Relaxed structures: Ti2NO

One point defect at a time was put into Ti2NO: N vacancy; N interstitial; B interstitial. The perfect cell has 28 atoms. Its lattice was held, and the atoms relaxed.

A neutral N vacancy in Ti2NO (R-3m), 28-atom cell, relaxed in PBEsol (VASP):
{"group": "R-3", "cell": {"a": 7.898, "c": 14.776}, "sites": [["N", "18f", 0.0473, 0.8092, 0.6659], ["O", "3b", 0, 0, 0.5], ["O", "18f", 0.0493, 0.8099, 0.1676], ["Ti", "6c", 0, 0, 0.2586], ["Ti", "18f", 0.0454, 0.8055, 0.4078], ["Ti", "18f", 0.0475, 0.8126, 0.9224]]}

A neutral N interstitial in Ti2NO (R-3m), 28-atom cell, relaxed in PBEsol (VASP):
{"group": "R3", "cell": {"a": 7.898, "c": 14.776}, "sites": [["N", "3a", 0, 0, 0.0197], ["N", "3a", 0, 0, 0.8669], ["N", "9b", 0.0515, 0.8107, 0.6684], ["N", "9b", 0.1429, 0.4273, 0.9966], ["O", "3a", 0, 0, 0.4995], ["O", "9b", 0.0362, 0.7975, 0.1689], ["O", "9b", 0.0925, 0.3615, 0.495], ["Ti", "3a", 0, 0, 0.2572], ["Ti", "3a", 0, 0, 0.7398], ["Ti", "9b", 0.0424, 0.8112, 0.9246], ["Ti", "9b", 0.0434, 0.8114, 0.4084], ["Ti", "9b", 0.1344, 0.4213, 0.7418], ["Ti", "9b", 0.1503, 0.4276, 0.2608]]}

A neutral B interstitial in Ti2NO (R-3m), 28-atom cell, relaxed in PBEsol (VASP):
29
Lattice="4.4779 0.8618 4.9252 -2.9853 3.4471 4.9252 -1.4926 -4.3088 4.9252" pbc="T T T"
Ti 0.053 -0.017 3.746
N 0.068 -1.75 4.932
N 1.516 0.808 4.939
N -1.455 0.851 4.947
Ti -1.375 -0.86 6.01
Ti 3.045 1.628 5.98
Ti -2.966 1.744 6.038
Ti 0.051 1.659 6.025
Ti 1.534 -0.912 6.058
Ti 0.036 -3.45 6.151
O -2.708 -1.899 7.003
O 1.617 -2.653 7.404
B -1.488 -2.594 7.394
O 0.046 0.003 7.401
O 2.963 -0.026 7.385
O -1.446 2.526 7.415
O -2.939 0.308 7.463
O 1.219 2.423 7.46
Ti 0.024 -1.807 8.672
Ti -0.002 3.379 8.747
Ti 3.076 -1.748 8.768
Ti -1.422 0.836 8.789
Ti 1.532 0.895 8.756
Ti -2.884 -1.712 8.902
N 1.555 -0.894 9.665
N -4.432 -0.873 9.827
N -1.393 -0.873 9.937
N 0.054 1.661 9.924
Ti 0.148 -0.098 10.972
